Relaxed structures: Ti4Nb3Al9

One point defect at a time was put into Ti4Nb3Al9: Al vacancy (next to 8 Al and 4 Ti); Al-on-Ti antisite (site 2 of 3); Nb vacancy (site 1 of 2). The perfect cell has 32 atoms. Its lattice was held, and the atoms relaxed.

A neutral Al vacancy (next to 8 Al and 4 Ti) in Ti4Nb3Al9 (P4/mmm), 32-atom cell, relaxed in r2SCAN (VASP):
{"group": "I4/mmm", "cell": {"a": 7.944, "c": 16.389}, "sites": [["Al", "2a", 0, 0, 0], ["Al", "16n", 0, 0.2497, 0.3773], ["Al", "16n", 0, 0.2501, 0.1251], ["Nb", "4c", 0, 0.5, 0], ["Nb", "8f", 0.25, 0.25, 0.25], ["Ti", "4d", 0, 0.5, 0.25], ["Ti", "4e", 0, 0, 0.2528], ["Ti", "8h", 0.2452, 0.2452, 0]]}

A neutral Al-on-Ti antisite (site 2 of 3) in Ti4Nb3Al9 (P4/mmm), 32-atom cell, relaxed in r2SCAN (VASP):
{"group": "I4/mmm", "cell": {"a": 7.944, "c": 16.389}, "sites": [["Al", "2a", 0, 0, 0], ["Al", "4d", 0, 0.5, 0.25], ["Al", "16n", 0, 0.2498, 0.1272], ["Al", "16n", 0, 0.2514, 0.3764], ["Nb", "4e", 0, 0, 0.2556], ["Nb", "8h", 0.2425, 0.2425, 0], ["Ti", "2b", 0, 0, 0.5], ["Ti", "4c", 0, 0.5, 0], ["Ti", "8f", 0.25, 0.25, 0.25]]}

A neutral Al-on-Ti antisite (site 2 of 3) in Ti4Nb3Al9 (P4/mmm), 32-atom cell, relaxed in PBEsol (VASP):
{"group": "I4/mmm", "cell": {"a": 7.906, "c": 16.313}, "sites": [["Al", "2a", 0, 0, 0], ["Al", "4d", 0, 0.5, 0.25], ["Al", "16n", 0, 0.25, 0.1272], ["Al", "16n", 0, 0.2509, 0.3767], ["Nb", "4e", 0, 0, 0.2554], ["Nb", "8h", 0.2424, 0.2424, 0], ["Ti", "2b", 0, 0, 0.5], ["Ti", "4c", 0, 0.5, 0], ["Ti", "8f", 0.25, 0.25, 0.25]]}

A neutral Nb vacancy (site 1 of 2) in Ti4Nb3Al9 (P4/mmm), 32-atom cell, relaxed in r2SCAN (VASP):
{"group": "I4/mmm", "cell": {"a": 7.944, "c": 16.389}, "sites": [["Al", "4c", 0, 0.5, 0], ["Al", "16n", 0, 0.248, 0.3754], ["Al", "16n", 0, 0.2508, 0.1239], ["Nb", "2a", 0, 0, 0], ["Nb", "8f", 0.25, 0.25, 0.25], ["Ti", "4d", 0, 0.5, 0.25], ["Ti", "4e", 0, 0, 0.2468], ["Ti", "8h", 0.2476, 0.2476, 0.5]]}

A neutral Nb vacancy (site 1 of 2) in Ti4Nb3Al9 (P4/mmm), 32-atom cell, relaxed in PBEsol (VASP):
{"group": "I4/mmm", "cell": {"a": 7.906, "c": 16.313}, "sites": [["Al", "4c", 0, 0.5, 0], ["Al", "16n", 0, 0.2474, 0.3753], ["Al", "16n", 0, 0.2504, 0.1243], ["Nb", "2a", 0, 0, 0], ["Nb", "8f", 0.25, 0.25, 0.25], ["Ti", "4d", 0, 0.5, 0.25], ["Ti", "4e", 0, 0, 0.2471], ["Ti", "8h", 0.2483, 0.2483, 0.5]]}
